Relaxed structures: Sc2Ru4GaAl

In Sc2Ru4GaAl, a fraction x of the Al atoms was replaced by In. Every composition used one cell of 16 atoms with 2 of these sites, and the atoms and the lattice relaxed.

Sc2Ru4GaAl (P4/mmm), relaxed in r2SCAN (VASP):
{"group": "P4/mmm", "cell": {"a": 4.376, "c": 6.193}, "sites": [["Al", "1c", 0.5, 0.5, 0], ["Ga", "1b", 0, 0, 0.5], ["Ru", "4i", 0, 0.5, 0.2493], ["Sc", "1a", 0, 0, 0], ["Sc", "1d", 0.5, 0.5, 0.5]]}

Sc2Ru4GaAl (P4/mmm), relaxed in PBEsol (GPAW):
{"group": "P4/mmm", "cell": {"a": 4.349, "c": 6.157}, "sites": [["Al", "1c", 0.5, 0.5, 0], ["Ga", "1b", 0, 0, 0.5], ["Ru", "4i", 0, 0.5, 0.2496], ["Sc", "1a", 0, 0, 0], ["Sc", "1d", 0.5, 0.5, 0.5]]}

Sc4Ru8Ga2AlIn (I4/mmm), relaxed in PBEsol (GPAW):
{"group": "I4/mmm", "cell": {"a": 6.203, "c": 12.423}, "sites": [["Al", "2b", 0, 0, 0.5], ["Ga", "4d", 0, 0.5, 0.25], ["In", "2a", 0, 0, 0], ["Ru", "16m", 0.2399, 0.2399, 0.3718], ["Sc", "4c", 0, 0.5, 0], ["Sc", "4e", 0, 0, 0.2416]]}

Sc2Ru4GaIn (P4/mmm), relaxed in PBEsol (GPAW):
{"group": "P4/mmm", "cell": {"a": 4.427, "c": 6.251}, "sites": [["Ga", "1b", 0, 0, 0.5], ["In", "1c", 0.5, 0.5, 0], ["Ru", "4i", 0, 0.5, 0.2644], ["Sc", "1a", 0, 0, 0], ["Sc", "1d", 0.5, 0.5, 0.5]]}
